Cd2Pb3Se2Te3 (Cm)

This crystal was built from Cd2Hg3Se2Te3 (Cm; itself made from HgTe by substitution) by replacing Hg by Pb.

Method
The geometry is from r2SCAN (our DFT code, 500 eV cutoff) under symmetry constraints. Single-point runs followed with the hybrid B3LYP (our DFT code). Values from PBE (our DFT code) follow a separate relaxation.

Computing times, on virtual CPUs of a shared Intel Xeon (Granite Rapids) server
Method | k-points | One run
r2SCAN (our DFT code) | 6×6×6 | 3.7 min on 4 CPUs
r2SCAN (VASP) | 6×6×6 | not given
PBE (our DFT code) | 6×6×6 | 4.9 min on 2 CPUs
r2SCAN+rVV10 (VASP) | 6×6×6 | not given
B3LYP (our DFT code) | 3×3×3 | 4.9 min on 4 CPUs
One run is the wall time to compute the 10-atom cell from scratch, at fixed geometry with those k-points, plus any analysis of its bands, orbitals and charges, which differs between methods.

The cell's proportions changed by 27% as it relaxed. A machine-learned potential finds that this structure, once disturbed, distorts and gains at least 42 meV per atom. The B3LYP k-mesh misses a band edge, which was reached by a step of 0.56 eV along the r2SCAN bands. Spin-orbit coupling is left out of the properties listed below, though the crystal holds Pb and Te. In r2SCAN, the conduction edge lies off the points of symmetry and was only roughly located, which at times puts the electron mass 10% or more off.

Structure
data_Cd2Pb3Se2Te3
_symmetry_space_group_name_H-M 'Cm'
_symmetry_Int_Tables_number 8
_cell_length_a 13.753
_cell_length_b 4.526
_cell_length_c 13.329
_cell_angle_alpha 90
_cell_angle_beta 117.49
_cell_angle_gamma 90
loop_
_atom_site_label
_atom_site_fract_x
_atom_site_fract_y
_atom_site_fract_z
Se1 0.6167 0 0.6199
Se2 0.0192 0 0.2897
Cd1 0.5906 0 0.4034
Cd2 0.8035 0 0.2028
Te1 0.4125 0 0.8536
Te2 0.806 0 0.4199
Te3 0.2095 0 0.0634
Pb1 0.9771 0 0.0325
Pb2 0.1706 0 0.7777
Pb3 0.3942 0 0.5872

Properties
Property | Method and value
Band gap (eV) | r2SCAN gives 1.22, B3LYP gives 1.92, PBE gives 1.09
Formation energy (eV/atom) | r2SCAN gives −0.467, PBE gives −0.375
Volume per atom (Å³) | r2SCAN gives 36.80, PBE gives 38.88
Harmonic-mean electron mass (m_e) | r2SCAN gives 0.656, PBE gives 0.556

In r2SCAN the gap is indirect; the valence edge is mainly Te p and Se p. The machine-learned potential SevenNet-l3i5 has no result, as it relaxes the crystal to another structure.